Relaxed structures: B2O3

One point defect at a time was put into B2O3: O vacancy (site 2 of 2); F interstitial. The perfect cell has 45 atoms. Its lattice was held, and the atoms relaxed.

B2O3 (P3121), relaxed in r2SCAN (VASP):
{"group": "P3_121", "cell": {"a": 4.346, "c": 8.356}, "sites": [["B", "6c", 0.165, 0.3964, 0.3915], ["O", "3b", 0, 0.8423, "1/6"], ["O", "6c", 0.146, 0.5478, 0.9619]]}

A neutral O vacancy (site 2 of 2) in B2O3 (P3121), 45-atom cell, relaxed in r2SCAN (VASP):
{"group": "C2", "cell": {"a": 7.528, "b": 13.038, "c": 8.356, "beta": 90.0}, "sites": [["B", "4c", 0.0838, 0.7649, 0.5794], ["B", "4c", 0.0903, 0.5622, 0.267], ["B", "4c", 0.0914, 0.8941, 0.2723], ["B", "4c", 0.1046, 0.0897, 0.6105], ["B", "4c", 0.1069, 0.4269, 0.6161], ["B", "4c", 0.1136, 0.2282, 0.3002], ["B", "4c", 0.1979, 0.6799, 0.0523], ["B", "4c", 0.1986, 0.0111, 0.0553], ["B", "4c", 0.2085, 0.3458, 0.0734], ["O", "2b", 0, 0.0412, 0.5], ["O", "2b", 0, 0.3889, 0.5], ["O", "4c", 0.0434, 0.1737, 0.6912], ["O", "4c", 0.0582, 0.8383, 0.6966], ["O", "4c", 0.0651, 0.5088, 0.7115], ["O", "4c", 0.0806, 0.972, 0.1635], ["O", "4c", 0.0827, 0.644, 0.1649], ["O", "4c", 0.1066, 0.3082, 0.1935], ["O", "4c", 0.2017, 0.7841, 0.032], ["O", "4c", 0.2027, 0.1161, 0.0419], ["O", "4c", 0.2042, 0.4503, 0.0467], ["O", "4c", 0.2351, 0.5434, 0.3605], ["O", "4c", 0.2387, 0.8744, 0.3613], ["O", "4c", 0.2421, 0.7095, 0.5996]]}

A neutral F interstitial in B2O3 (P3121), 45-atom cell, spin-polarized, relaxed in r2SCAN (VASP):
46
Lattice="6.5192 3.7639 0 6.5192 -3.7639 0 0 0 -8.3564" pbc="T T T"
O 6.828 -3.18 -8.318
B 5.752 0.638 -7.475
B 10.025 0.593 -7.473
B 1.344 0.607 -7.432
O 2.04 -0.571 -7.289
O 10.724 -0.577 -7.32
O 6.453 -0.526 -7.304
O 5.982 1.728 -6.67
O 3.727 -2.106 -6.621
O 8.122 -2.082 -6.624
B 3.087 -0.883 -6.473
B 7.488 -0.871 -6.48
B 5.282 2.894 -6.521
O 3.638 0.024 -5.618
O 8.006 -0.022 -5.552
O 12.26 0.046 -5.616
O 5.438 -1.454 -4.971
B 5.008 -2.816 -4.899
B 7.434 0.889 -4.691
B 3.145 0.858 -4.641
O 8.108 2.081 -4.555
O 3.764 2.072 -4.485
O 10.616 0.595 -3.958
O 6.36 0.584 -3.928
O 2.131 0.498 -3.818
B 5.752 -0.665 -3.704
B 1.37 -0.631 -3.702
B 10 -0.614 -3.687
F 6.698 -1.739 -3.462
O 4.68 -0.582 -2.812
O 6.868 3.163 -2.806
O 9.046 -0.58 -2.712
B 4.223 -1.421 -1.855
B 6.378 2.308 -1.877
O 2.853 -1.466 -1.686
B 8.585 -1.398 -1.719
O 5.016 2.286 -1.702
O 7.269 -1.294 -1.35
O 7.188 1.57 -1.053
O 5.038 -2.161 -1.029
O 2.871 1.518 -1.015
B 4.234 1.503 -0.899
B 8.549 1.539 -0.909
B 6.384 -2.158 -0.764
O 4.735 0.588 -0.021
O 9.03 0.6 -0.032

A neutral F interstitial in B2O3 (P3121), 45-atom cell, spin-polarized, relaxed in PBEsol (VASP):
46
Lattice="6.5255 3.7675 0 6.5255 -3.7675 0 0 0 -8.3381" pbc="T T T"
O 6.843 -3.177 -8.311
B 5.765 0.624 -7.469
B 10.034 0.571 -7.45
B 1.348 0.59 -7.409
O 2.04 -0.598 -7.278
O 6.464 -0.554 -7.312
O 10.733 -0.606 -7.32
O 3.727 -2.143 -6.574
O 8.123 -2.112 -6.578
O 5.991 1.704 -6.644
B 5.284 2.877 -6.502
B 3.077 -0.913 -6.435
B 7.48 -0.898 -6.448
O 3.641 0.013 -5.607
O 12.274 0.044 -5.622
O 8.008 -0.027 -5.544
O 5.498 -1.457 -4.963
B 5.013 -2.787 -4.927
B 7.433 0.896 -4.691
B 3.147 0.865 -4.641
O 8.118 2.093 -4.573
O 3.773 2.083 -4.501
O 10.629 0.613 -3.968
O 6.369 0.591 -3.909
O 2.127 0.514 -3.811
B 5.757 -0.676 -3.713
B 1.375 -0.627 -3.704
B 10.023 -0.6 -3.7
F 6.706 -1.721 -3.357
O 4.659 -0.577 -2.833
O 6.877 3.16 -2.807
O 9.068 -0.572 -2.715
B 4.218 -1.404 -1.857
B 6.381 2.308 -1.875
O 2.843 -1.451 -1.68
B 8.609 -1.381 -1.718
O 5.013 2.296 -1.706
O 7.28 -1.265 -1.342
O 5.039 -2.136 -1.015
O 2.867 1.532 -0.993
O 7.184 1.577 -1.029
B 4.238 1.516 -0.889
B 8.552 1.556 -0.892
B 6.383 -2.132 -0.74
O 4.742 0.579 -0.03
O 9.041 0.595 -0.035
